Relaxed structures: NiFe

Biaxial strain was applied to NiFe in the (001) plane. Positive strain is tensile. The atoms and the rest of the lattice relaxed, so that the only stress is the imposed one.

NiFe (P4/mmm), -0.5% biaxial strain in the (001) plane, spin-polarized, relaxed in PBE (VASP):
{"group": "P4/mmm", "cell": {"a": 2.502, "c": 3.593}, "sites": [["Fe", "1d", 0.5, 0.5, 0.5], ["Ni", "1a", 0, 0, 0]]}

NiFe (P4/mmm), +0.5% biaxial strain in the (001) plane, spin-polarized, relaxed in PBE (VASP):
{"group": "P4/mmm", "cell": {"a": 2.527, "c": 3.559}, "sites": [["Fe", "1d", 0.5, 0.5, 0.5], ["Ni", "1a", 0, 0, 0]]}

NiFe (P4/mmm), +1% biaxial strain in the (001) plane, spin-polarized, relaxed in PBE (VASP):
{"group": "P4/mmm", "cell": {"a": 2.54, "c": 3.541}, "sites": [["Fe", "1d", 0.5, 0.5, 0.5], ["Ni", "1a", 0, 0, 0]]}

NiFe (P4/mmm), +1% biaxial strain in the (001) plane, other dimensions held, spin-polarized, relaxed in PBE (VASP):
{"group": "P4/mmm", "cell": {"a": 2.54, "c": 3.576}, "sites": [["Fe", "1d", 0.5, 0.5, 0.5], ["Ni", "1a", 0, 0, 0]]}
